Relaxed structures: NaCrO2

Hydrostatic pressure was applied to NaCrO2. The atoms and the lattice relaxed at each pressure.

NaCrO2 (C2/m), at 4 GPa, spin-polarized, relaxed in PBEsol (VASP):
{"group": "C2/m", "cell": {"a": 4.992, "b": 2.959, "c": 5.536, "beta": 108.18}, "sites": [["Cr", "2a", 0, 0, 0], ["Na", "2d", 0, 0.5, 0.5], ["O", "4i", 0.232, 0.5, 0.2014]]}

NaCrO2 (C2/m), at 8 GPa, spin-polarized, relaxed in PBEsol (VASP):
{"group": "C2/m", "cell": {"a": 4.944, "b": 2.939, "c": 5.488, "beta": 108.29}, "sites": [["Cr", "2a", 0, 0, 0], ["Na", "2d", 0, 0.5, 0.5], ["O", "4i", 0.2328, 0.5, 0.2038]]}

NaCrO2 (C2/m), at 12 GPa, spin-polarized, relaxed in PBEsol (VASP):
{"group": "C2/m", "cell": {"a": 4.899, "b": 2.922, "c": 5.447, "beta": 108.39}, "sites": [["Cr", "2a", 0, 0, 0], ["Na", "2d", 0, 0.5, 0.5], ["O", "4i", 0.2335, 0.5, 0.2059]]}
